Relaxed structures: TaN

In TaN, every N atom was replaced by C or P. Each began in the structure of TaN, and the atoms and the lattice relaxed within its symmetry.

TaC (P-6m2), relaxed in PBEsol (VASP):
{"group": "P-6m2", "cell": {"a": 3.025, "c": 2.862}, "sites": [["C", "1e", "2/3", "1/3", 0], ["Ta", "1b", 0, 0, 0.5]]}

TaC (P-6m2), relaxed in optB88-vdW (SIESTA):
{"group": "P-6m2", "cell": {"a": 3.054, "c": 2.882}, "sites": [["C", "1e", "2/3", "1/3", 0], ["Ta", "1b", 0, 0, 0.5]]}

TaP (P-6m2), relaxed in PBEsol (VASP):
{"group": "P-6m2", "cell": {"a": 3.284, "c": 3.318}, "sites": [["P", "1e", "2/3", "1/3", 0], ["Ta", "1b", 0, 0, 0.5]]}

TaP (P-6m2), relaxed in optB88-vdW (SIESTA):
{"group": "P-6m2", "cell": {"a": 3.333, "c": 3.341}, "sites": [["P", "1e", "2/3", "1/3", 0], ["Ta", "1b", 0, 0, 0.5]]}

TaC (P-6m2), held on the lattice of TaN, relaxed in PBEsol (VASP):
{"group": "P-6m2", "cell": {"a": 2.926, "c": 2.873}, "sites": [["C", "1e", "2/3", "1/3", 0], ["Ta", "1b", 0, 0, 0.5]]}

TaC (P-6m2), held on the lattice of TaN, relaxed in optB88-vdW (SIESTA):
{"group": "P-6m2", "cell": {"a": 2.953, "c": 2.903}, "sites": [["C", "1e", "2/3", "1/3", 0], ["Ta", "1b", 0, 0, 0.5]]}
